Crystal record: Hf2Zr2Al3 (P6/mmm)

The starting structure is a calculated one from the Open Quantum Materials Database.

r2SCAN: meta-GGA DFT (our DFT code), gave the structure
HSE06: hybrid DFT (our DFT code), relaxed for itself
PBEsol: plane-wave DFT (our DFT code), relaxed for itself

Computing times, on virtual CPUs of a shared AMD EPYC server
Method | k-points | One run
r2SCAN (our DFT code) | 8×8×7 | 24 s on 1 CPU
PBEsol (our DFT code) | 8×8×7 | 31 s on 1 CPU
SCAN (VASP) | 8×8×7 | not given
mBEEF (VASP) | 8×8×7 | not given
HSE06 (our DFT code) | 7×7×6 | 73 s on 6 CPUs
HISS (our DFT code) | 7×7×6 | 61 s on 6 CPUs
One run is the wall time to compute the 7-atom cell from scratch, at fixed geometry with those k-points, plus any analysis of its bands, orbitals and charges, which differs between methods.

The resistivity is only the part that phonons cause in a perfect, ordered crystal, by the Boltzmann equation with harmonic phonons and no thermal expansion. In tests, half of 74 compounds measured 1.1 to 2 times r2SCAN's value, or 1.2 to 2.1 times PBEsol's, in part from their defects. A quarter measured more, carbides often several times as much, and a few about a third less than was computed. Spin-orbit coupling is left out, and can matter with Hf: in tests with Ta, W, Re, Ir and Pt, leaving it out put the resistivity 4 to 36% low. The mean over directions is the inverse of the mean conductivity, and is near a polycrystal's value. HSE06 tends to make a metal's bands too wide and its moments too large, so a GGA is often nearer to measurement.

Formation energy (eV/atom): r2SCAN gives −0.469, HSE06 gives −0.457, PBEsol gives −0.421
Volume per atom (Å³): r2SCAN gives 19.43, HSE06 gives 19.52, PBEsol gives 19.00
Resistivity from phonons at 300 K (mean over directions), in μΩ cm: r2SCAN gives 25.7, PBEsol gives 28.1
Bulk modulus (GPa): HSE06 gives 115, PBEsol gives 116

It has no band gap in r2SCAN, and the states at the Fermi level are mainly Hf d and Zr d. It has none in HSE06 or HISS either.

At 0 K, r2SCAN finds no imaginary vibration in a supercell of 56 atoms.

The crystal is hexagonal (P6/mmm). Its primitive cell in extended XYZ format, in Å:
7
Lattice="5.3838 0 0 -2.6919 4.6625 0 0 0 5.4193" pbc="T T T"
Al 2.692 0 2.71
Al 1.346 2.331 2.71
Al -1.346 2.331 2.71
Zr 0 3.108 0
Zr 2.692 1.554 0
Hf 0 0 1.312
Hf 0 0 4.107